La4N3 (Pm-3m)

This crystal was modelled from Y4N3 (Pm-3m) by replacing Y by La.

r2SCAN: meta-GGA DFT (our DFT code), gave the structure
HSE06: hybrid DFT (our DFT code), relaxed for itself
PBEsol: plane-wave DFT (our DFT code), relaxed for itself

Computing times, on virtual CPUs of a shared AMD EPYC server
Method | k-points | One run
r2SCAN (our DFT code) | 8×8×8 | 31 s on 1 CPU
PBEsol (our DFT code) | 8×8×8 | 23 s on 1 CPU
LAK (VASP) | 8×8×8 | not given
SCAN+rVV10 (VASP) | 8×8×8 | not given
HSE06 (our DFT code) | 7×7×7 | 27 s on 6 CPUs
One run is the wall time to compute the 7-atom cell from scratch, at fixed geometry with those k-points, plus any analysis of its bands, orbitals and charges, which differs between methods.

The resistivity is only the part that phonons cause in a perfect, ordered crystal, by the Boltzmann equation with harmonic phonons and no thermal expansion. In tests, half of 74 compounds measured 1.1 to 2 times r2SCAN's value, or 1.2 to 2.1 times PBEsol's, in part from their defects. A quarter measured more, carbides often several times as much, and a few about a third less than was computed. HSE06 tends to make a metal's bands too wide and its moments too large, so a GGA is often nearer to measurement.

The crystal is cubic (Pm-3m). Its primitive cell in JSON:
{"lattice_angstrom": [[5.2737, 0.0, 0.0], [0.0, 5.2737, 0.0], [0.0, 0.0, 5.2737]], "species": ["N", "N", "N", "La", "La", "La", "La"], "fractional": [[0.5, 0.0, 0.0], [0.0, 0.5, 0.0], [0.0, 0.0, 0.5], [0.0, 0.0, 0.0], [0.0, 0.5, 0.5], [0.5, 0.0, 0.5], [0.5, 0.5, 0.0]]}

Formation energy (eV/atom): r2SCAN gives −1.287, HSE06 gives −1.146, PBEsol gives −1.179
Volume per atom (Å³): r2SCAN gives 20.95, HSE06 gives 20.81, PBEsol gives 20.25
Resistivity from phonons at 300 K (mean over directions), in μΩ cm: r2SCAN gives 53.5, PBEsol gives 46.8
Bulk modulus (GPa): HSE06 gives 107, PBEsol gives 108

It has no band gap in r2SCAN, and the states at the Fermi level are mainly La d. It has none in HSE06 either.

At 0 K, r2SCAN finds no imaginary vibration in a supercell of 189 atoms.